Relaxed structures: La3Cu4P4

One point defect at a time was put into La3Cu4P4: P vacancy (5-fold site); C interstitial. The perfect cell has 33 atoms. Its lattice was held, and the atoms relaxed.

A neutral P vacancy (5-fold site) in La3Cu4P4 (Immm), 33-atom cell, relaxed in r2SCAN:
32
Lattice="-4.0559 -4.1977 0 8.1118 -4.1977 0 -2.0279 -2.0988 11.7896" pbc="T T T"
La 0 0 0.001
P 2.061 -6.309 1.227
P -2.028 -2.099 1.197
P 1.995 -2.087 1.227
Cu 0 -6.296 2.268
Cu 4.081 -6.306 2.309
Cu -0.025 -2.089 2.309
La -2.026 -4.211 3.529
La 2.028 -4.198 3.471
La 6.082 -4.184 3.529
P 0 -6.296 4.634
P 4.057 -6.279 4.641
P -0.001 -2.116 4.641
Cu -2.029 -6.434 5.858
Cu 2.029 -6.159 5.858
Cu -4.056 -4.198 5.911
Cu 0.172 -4.208 5.88
Cu 3.884 -4.188 5.88
Cu -2.028 -2.099 5.9
P 1.967 -8.347 7.178
P -1.967 -4.246 7.178
La -4.048 -6.321 8.235
La 4.048 -6.272 8.235
La 0 -6.296 8.264
Cu 2.042 -8.416 9.5
Cu -2.042 -4.177 9.5
Cu 2.028 -4.198 9.576
P -0.014 -8.401 10.559
P -4.056 -4.198 10.602
P 0.014 -4.192 10.559
La -2.014 -6.306 11.786
La 2.014 -6.287 11.786

A neutral P vacancy (5-fold site) in La3Cu4P4 (Immm), 33-atom cell, relaxed in PBEsol:
32
Lattice="-4.0139 -4.1248 0 8.0279 -4.1248 0 -2.007 -2.0624 11.6862" pbc="T T T"
La 0 0 0
P 2.032 -6.192 1.188
P -2.007 -2.062 1.176
P 1.982 -2.057 1.188
Cu 0 -6.187 2.249
Cu 4.03 -6.19 2.283
Cu -0.016 -2.06 2.283
La 2.007 -4.125 3.448
La -2.006 -4.13 3.474
La 6.02 -4.119 3.474
P 0 -6.187 4.593
P 4.012 -6.172 4.596
P 0.001 -2.078 4.596
Cu -2.009 -6.278 5.825
Cu 2.009 -6.096 5.825
Cu -4.014 -4.125 5.845
Cu 0.134 -4.131 5.826
Cu 3.88 -4.118 5.826
Cu -2.007 -2.062 5.857
P 1.944 -8.203 7.113
P -1.944 -4.172 7.113
La -4.009 -6.204 8.184
La 0 -6.187 8.219
La 4.009 -6.17 8.184
Cu 2.016 -8.269 9.418
Cu -2.016 -4.105 9.418
Cu 2.007 -4.125 9.467
P -0.008 -8.259 10.498
P -4.014 -4.125 10.511
P 0.008 -4.115 10.498
La -1.999 -6.195 11.68
La 1.999 -6.18 11.68

A neutral C interstitial in La3Cu4P4 (Immm), 33-atom cell, relaxed in r2SCAN:
34
Lattice="-4.0559 -4.1977 0 8.1118 -4.1977 0 -2.0279 -2.0988 11.7896" pbc="T T T"
La 4.034 -8.382 0.025
La 0.021 -4.211 0.025
La 4.056 -4.198 0.022
P 2.028 -6.296 1.067
P -1.974 -2.202 1.142
P 1.974 -1.996 1.142
Cu -0.032 -6.373 2.304
Cu 4.088 -6.22 2.304
C 4.056 -4.198 2.328
Cu 0 -2.099 2.288
La -2.028 -4.198 3.516
La 2.045 -4.22 3.46
La 6.067 -4.175 3.46
P 0 -2.099 4.592
P 4.076 -6.368 4.687
P -0.02 -6.225 4.687
Cu -2.071 -6.314 5.911
Cu 2.028 -6.296 5.9
Cu -4.053 -4.24 5.931
Cu -0.003 -4.156 5.931
Cu 4.056 -4.198 5.914
Cu -1.985 -2.082 5.911
P 2.033 -8.402 7.246
P -2.028 -4.198 7.249
P 2.023 -4.191 7.246
La -4.056 -6.296 8.327
La 0.002 -6.294 8.278
La 4.054 -6.299 8.278
Cu 2.042 -8.466 9.542
Cu -2.028 -4.198 9.545
Cu 2.014 -4.127 9.542
P 0 -8.395 10.559
P -4.035 -4.212 10.633
P -0.021 -4.183 10.633

A neutral C interstitial in La3Cu4P4 (Immm), 33-atom cell, relaxed in PBEsol:
34
Lattice="-4.0139 -4.1248 0 8.0279 -4.1248 0 -2.007 -2.0624 11.6862" pbc="T T T"
La 3.991 -8.237 0.028
La 0.023 -4.137 0.028
P 2.007 -6.187 1.093
P -1.962 -2.155 1.141
P 1.962 -1.97 1.141
Cu -0.028 -6.258 2.286
Cu 4.042 -6.116 2.286
C 4.014 -4.125 2.295
Cu 0 -2.062 2.273
La 2.005 -4.146 3.437
La 6.023 -4.104 3.437
La -2.007 -4.125 3.468
P 4.032 -6.242 4.634
P -0.018 -6.132 4.634
P 0 -2.062 4.558
Cu 4.014 -4.125 5.846
Cu -2.04 -6.192 5.869
Cu 2.007 -6.187 5.86
Cu -4.002 -4.159 5.874
Cu -0.011 -4.091 5.874
Cu -1.974 -2.058 5.869
P 2.011 -8.256 7.169
P -2.007 -4.125 7.182
P 2.003 -4.118 7.169
La 0.007 -6.187 8.222
La 4.007 -6.188 8.222
La -4.014 -6.187 8.253
Cu 2.021 -8.314 9.45
Cu -2.007 -4.125 9.457
Cu 1.993 -4.06 9.45
P 0 -8.25 10.476
P -3.994 -4.145 10.536
P -0.02 -4.105 10.536
La 2.007 -6.187 11.684
